Trigonal SrGeCl from first principles

SrGeCl was built from SrCF (C2/m) by replacing C by Ge, then replacing F by Cl.

Structure relaxed by r2SCAN in our DFT code. Relaxed separately: the hybrid HSE06 (our DFT code), PBEsol (our DFT code) and the machine-learned potential PET-MAD-S 1.6.

Computing times, on virtual CPUs of a shared AMD EPYC server
Method | k-points | One run
r2SCAN (our DFT code) | 6×6×6 | 32 s on 1 CPU
PBEsol (our DFT code) | 6×6×6 | 19 s on 1 CPU
M11-L (VASP) | 6×6×6 | not given
r2SCAN+rVV10 (our DFT code) | 6×6×6 | 24 s on 1 CPU
HSE06 (our DFT code) | 4×4×4 | 81 s on 1 CPU
PET-MAD-S 1.6 | n/a | under 1 s on 1 CPU
One run is the wall time to compute the 6-atom cell from scratch, at fixed geometry with those k-points, plus any analysis of its bands, orbitals and charges, which differs between methods. Semilocal runs correct the energies, forces and stresses of HSE06 (our DFT code) for a coarse k-mesh, and a single run's time leaves them out.

An atom moved by 0.8 Å as the cell relaxed, so its bonds may not be those that it was built with. The HSE06 k-mesh is coarse, which can put its gap about 0.1 eV off.

{"space_group": "R-3m (No. 166, hexagonal axes)", "abc_angstrom": [4.246, 4.246, 32.955], "angles": [90, 90, 120], "sites": [["Ge", "6c", 0, 0, 0.3479], ["Cl", "6c", 0, 0, 0.2115], ["Sr", "6c", 0, 0, 0.0767]]}

Sr has 3 Cl at 2.87 and 3 Ge at 3.20 Å.

Property | r2SCAN | HSE06 | PBEsol | PET-MAD-S 1.6
Band gap (eV) | 0.00 | 0.34 | 0.00 | n/a
Formation energy (eV/atom) | −1.641 | −1.526 | −1.487 | −1.658
Volume per atom (Å³) | 28.58 | 29.77 | 27.81 | 28.36
Bulk modulus (GPa) | n/a | n/a | 18 | 22
Harmonic-mean electron mass (m_e) | n/a | 0.094 | n/a | n/a
Harmonic-mean hole mass (m_e) | n/a | 1.13 | n/a | n/a
Shear modulus (GPa) | n/a | n/a | 11 | 14
Debye temperature from elasticity (K) | n/a | n/a | 179 | 204
Highest TO phonon at Γ (cm⁻¹) | 223 | n/a | 217 | 225

It has no band gap in r2SCAN.

At 0 K, r2SCAN finds no imaginary vibration at the zone centre.